Cubic ScAlRu2 from first principles

This crystal was built from ScRu (Pm-3m) by replacing 50% of the Sc by Al in an ordered pattern.

How was it computed?
We optimised the atoms and lattice with plane-wave r2SCAN in VASP, keeping the symmetry. For comparison we relaxed it with PBEsol (Quantum ESPRESSO).

Computing times, on virtual CPUs of a shared Intel Xeon server
Method | k-points | One run
r2SCAN (VASP) | 12×12×12 | not given
PBEsol (Quantum ESPRESSO) | 12×12×12 | 1.7 min on 1 CPU
revTPSS (VASP) | 12×12×12 | not given
HSE06 (VASP) | 10×10×10 | not given
HSE12s (VASP) | 10×10×10 | not given
RPA@r2SCAN (VASP) | n/a | not given
PBEsol+DMFT (w2dynamics) | 16×16×16 | not given
One run is the wall time to compute the 4-atom cell from scratch, at fixed geometry with those k-points, plus any analysis of its bands, orbitals and charges, which differs between methods. HSE06 (VASP) takes its exact exchange from every second k-point along each axis. The RPA's time for a cell covers about twenty starts of its program, on the primitive cell and several k-meshes, which count as one run. DMFT's k-points and times are for primitive cells, which can have fewer atoms, and one run covers its bands and all the iterations of its loop.

The thermal expansion is from quasi-harmonic theory to first order, for the perfect crystal. Against 74 measured crystals, r2SCAN's mean coefficient was typically 10% off, and one time in ten 30% or more. PBEsol's was no worse, at 9% and 21%. The phonons were computed in supercells, with k-meshes of their own and a smearing of 0.3 eV. The learned potential's expansion is only a rough guide: typically 10% off PBEsol's, and at times a third or more. A metal's electrons add a small part, which the learned potential leaves out. The heat capacity is that of harmonic phonons and any free electrons at the static lattice, with the work of expansion. Against 65 measured crystals, the heat capacity in r2SCAN or PBEsol was typically 1.5% off, and one time in ten 5% or more.

Where are the atoms?
The crystal is cubic (Fm-3m). Its primitive cell in extended XYZ format, in Å:
4
Lattice="3.0926 0 3.0926 0 3.0926 3.0926 -3.0926 0 3.0926" pbc="T T T"
Al 0 0 0
Sc 0 0 3.093
Ru -1.546 1.546 4.639
Ru 1.546 1.546 4.639

What is known of its stability?
At 0 K, r2SCAN finds no imaginary vibration at the zone centre. Its r2SCAN energy of mixing from ScRu and AlRu in the Pm-3m structure is +41 meV/atom. The RPA's numerical error is about 5 meV per atom in a crystal with a clear gap and 15 in one without, or at times three times that, so it doesn't resolve smaller differences. In RPA@r2SCAN (VASP), at the r2SCAN geometry, this crystal's formation energy from the elements is −0.540 eV/atom, and its energy of mixing from ScRu and AlRu in the Pm-3m structure is 51.3 meV/atom.

What does the calculation predict?
Method | Formation energy (eV/atom) | Volume per atom (Å³) | Mean linear thermal expansion coefficient at 300 K (10⁻⁶/K) | Heat capacity at constant pressure at 300 K (J/(K·mol of atoms))
r2SCAN | −0.607 | 14.79 | 8.90 | 23.9
PBEsol | −0.531 | 14.49 | 8.97 | 23.9

It has no band gap in r2SCAN, and the states at the Fermi level are mainly Ru d. It has none in HSE06 or HSE12s either. Dynamical mean-field theory (PBEsol+DMFT in w2dynamics; U = 4.7 eV and J = 0.62 eV on Ru d) describes the paramagnet at 600 K. Such results depend on U and J. The paramagnet is a Fermi liquid. It has a mass enhancement of 1.2 and no large unscreened d moment.